Relaxed structures: MgLa2Ir3Ga4

In MgLa2Ir3Ga4, a fraction x of the Ir atoms was replaced by Rh. Every composition used one cell of 20 atoms with 6 of these sites, and the atoms and the lattice relaxed.

MgLa2Ir3Ga4 (P-4m2), relaxed in r2SCAN (VASP):
{"group": "P-4m2", "cell": {"a": 4.206, "c": 11.057}, "sites": [["Ga", "1c", 0.5, 0.5, 0.5], ["Ga", "1d", 0, 0, 0.5], ["Ga", "2g", 0, 0.5, 0.1393], ["Ir", "1b", 0.5, 0.5, 0], ["Ir", "2g", 0, 0.5, 0.3699], ["La", "2g", 0, 0.5, 0.7366], ["Mg", "1a", 0, 0, 0]]}

MgLa2Ir3Ga4 (P-4m2), relaxed in PBEsol (VASP):
{"group": "P-4m2", "cell": {"a": 4.146, "c": 11.13}, "sites": [["Ga", "1c", 0.5, 0.5, 0.5], ["Ga", "1d", 0, 0, 0.5], ["Ga", "2g", 0, 0.5, 0.1409], ["Ir", "1b", 0.5, 0.5, 0], ["Ir", "2g", 0, 0.5, 0.368], ["La", "2g", 0, 0.5, 0.7344], ["Mg", "1a", 0, 0, 0]]}

Mg2La4Ir5RhGa8 (I-42m), relaxed in PBEsol (VASP):
{"group": "I-42m", "cell": {"a": 5.855, "c": 22.374}, "sites": [["Ga", "4d", 0, 0.5, 0.25], ["Ga", "4e", 0, 0, 0.2492], ["Ga", "8i", 0.2472, 0.2472, 0.5709], ["Ir", "2b", 0, 0, 0.5], ["Ir", "8i", 0.2475, 0.2475, 0.684], ["La", "8i", 0.2484, 0.2484, 0.8665], ["Mg", "4c", 0, 0.5, 0], ["Rh", "2a", 0, 0, 0]]}

MgLa2IrRh2Ga4 (I212121), relaxed in PBEsol (VASP):
{"group": "I2_12_12_1", "cell": {"a": 5.838, "b": 5.838, "c": 22.465}, "sites": [["Ga", "4b", 0.25, 0.0014, 0.5], ["Ga", "4b", 0.25, 0.4992, 0.5], ["Ga", "4c", 0, 0.25, 0.3216], ["Ga", "4c", 0, 0.25, 0.8214], ["Ir", "4c", 0, 0.25, 0.934], ["La", "4c", 0, 0.25, 0.1159], ["La", "4c", 0, 0.25, 0.6162], ["Mg", "4a", 0.2496, 0.5, 0.25], ["Rh", "4a", 0.25, 0, 0.25], ["Rh", "4c", 0, 0.25, 0.4348]]}

Mg2La4IrRh5Ga8 (Fmm2), relaxed in PBEsol (VASP) (doubtful: the cells may differ in a second way, such as a distortion that only some of them made, so their differences needn't come from the stated change):
{"group": "Fmm2", "cell": {"a": 8.135, "b": 8.36, "c": 22.467}, "sites": [["Ga", "4a", 0, 0, 0.3212], ["Ga", "4a", 0, 0, 0.8213], ["Ga", "8b", 0.25, 0.25, 0.1778], ["Ga", "8c", 0, 0.2495, 0.9994], ["Ga", "8d", 0.2491, 0, 0.0012], ["Ir", "4a", 0, 0, 0.4339], ["La", "4a", 0, 0, 0.1168], ["La", "4a", 0, 0, 0.6163], ["La", "8b", 0.25, 0.25, 0.3844], ["Mg", "8c", 0, 0.2498, 0.7509], ["Rh", "4a", 0, 0, 0.9345], ["Rh", "8b", 0.25, 0.25, 0.0651], ["Rh", "8d", 0.2498, 0, 0.249]]}

MgLa2Rh3Ga4 (P-4m2), relaxed in r2SCAN (VASP):
{"group": "P-4m2", "cell": {"a": 4.176, "c": 11.211}, "sites": [["Ga", "1c", 0.5, 0.5, 0.5], ["Ga", "1d", 0, 0, 0.5], ["Ga", "2g", 0, 0.5, 0.1426], ["La", "2g", 0, 0.5, 0.7343], ["Mg", "1a", 0, 0, 0], ["Rh", "1b", 0.5, 0.5, 0], ["Rh", "2g", 0, 0.5, 0.3719]]}

MgLa2Rh3Ga4 (P-4m2), relaxed in PBEsol (VASP):
{"group": "P-4m2", "cell": {"a": 4.116, "c": 11.253}, "sites": [["Ga", "1c", 0.5, 0.5, 0.5], ["Ga", "1d", 0, 0, 0.5], ["Ga", "2g", 0, 0.5, 0.1435], ["La", "2g", 0, 0.5, 0.7322], ["Mg", "1a", 0, 0, 0], ["Rh", "1b", 0.5, 0.5, 0], ["Rh", "2g", 0, 0.5, 0.3693]]}
